Cu9InSn2 (P-6m2)

This crystal was built from Ag9InSn2 (P-6m2; itself made from Ag3Sn by substitution) by replacing Ag by Cu.

The geometry is from PBEsol (VASP, 500 eV cutoff) under symmetry constraints. Values from the machine-learned potential PET-OMat-S follow a separate relaxation.

Computing times, on virtual CPUs of a shared Intel Xeon server
Method | k-points | One run
PBEsol (VASP) | 12×12×1 | 4.2 min on 1 CPU
r2SCAN (VASP) | 12×12×1 | 55 min on 2 CPUs
PET-OMat-S | n/a | under 1 s on 1 CPU
One run is the wall time to compute the 12-atom cell from scratch, at fixed geometry with those k-points, plus any analysis of its bands, orbitals and charges, which differs between methods.

A machine-learned potential finds that this structure, once disturbed, distorts and gains at least 215 meV per atom. The density of states is a broadened average over interpolated bands, and can be 20% or more from the value at the Fermi level itself.

The crystal is hexagonal (P-6m2). Its primitive cell in POSCAR format:
Cu9InSn2
1.0
-1.4575 -2.5245 0
2.9151 0 0
0 0 24.1528
Cu In Sn
9 1 2
Direct
0 0 0.8344
0.6667 0.3333 0.759
0.6667 0.3333 0.91
0 0 0.1656
0.6667 0.3333 0.09
0.6667 0.3333 0.241
0 0 0.5
0.6667 0.3333 0.4245
0.6667 0.3333 0.5755
0 0 0
0 0 0.6673
0 0 0.3327

Method | Formation energy (eV/atom) | Volume per atom (Å³) | Bulk modulus (GPa) | Density of states within 0.4 eV of E_F (states/eV per atom)
PBEsol | 0.276 | 14.81 | n/a | 0.35
PET-OMat-S | 0.268 | 15.52 | 86 | n/a

It has no band gap in PBEsol.

At 0 K, PET-OMat-S finds it unstable, with imaginary vibration in a supercell of 48 atoms (down to 58i cm⁻¹). In PBEsol it is unstable against its elements.